GaSb3Se2Te4 (Cm)

GaSb3Se2Te4 was derived from BiSb3Se2Te4 (Cm; itself made from Sb2Te3 by substitution) by replacing Bi by Ga.

How was it computed?
VASP relaxed the cell in PBEsol, with PBE PAW potentials (Ga_d, Se, Sb, Te), a 450 eV cutoff, Gaussian smearing of 0.02 eV. A copy was also relaxed with the machine-learned potential PET-MAD-S 1.6.

Computing times, on virtual CPUs of a shared server
Method | k-points | One run
PBEsol (VASP) | 6×3×6 | 5 min on 1 CPU
r2SCAN (VASP) | 6×3×6 | 5 min on 2 CPUs
HSE06 (VASP) | 3×2×3 | 4.5 min on 4 CPUs
PET-MAD-S 1.6 | n/a | under 1 s on 1 CPU
One run is the wall time to compute the 10-atom cell from scratch, at fixed geometry with those k-points, plus any analysis of its bands, orbitals and charges, which differs between methods.

A machine-learned potential finds that this structure, once disturbed, distorts and gains at least 9 meV per atom.

Where are the atoms?
data_GaSb3Se2Te4
_symmetry_space_group_name_H-M 'Cm'
_symmetry_Int_Tables_number 8
_cell_length_a 19.748
_cell_length_b 4.108
_cell_length_c 7.179
_cell_angle_alpha 90
_cell_angle_beta 99.67
_cell_angle_gamma 90
loop_
_atom_site_label
_atom_site_fract_x
_atom_site_fract_y
_atom_site_fract_z
Se1 0.1736 0 0.3851
Se2 0.9959 0 0.018
Sb1 0.9089 0 0.3017
Sb2 0.5899 0 0.1934
Sb3 0.4015 0 0.8109
Te1 0.3147 0 0.1102
Te2 0.6762 0 0.8837
Te3 0.8142 0 0.5979
Te4 0.5117 0 0.5381
Ga1 0.1134 0 0.6611

Ga has 1 Se at 2.48 and 4 Te at 2.77 to 2.90 Å.

What does the calculation predict?
Method | Formation energy (eV/atom) | Volume per atom (Å³)
PBEsol | −0.182 | 28.71
PET-MAD-S 1.6 | −0.234 | 30.81

It has no band gap in PBEsol.

What is known of its stability?
At 0 K, PET-MAD-S 1.6 finds it unstable, with imaginary vibration in a supercell of 80 atoms (down to 30i cm⁻¹).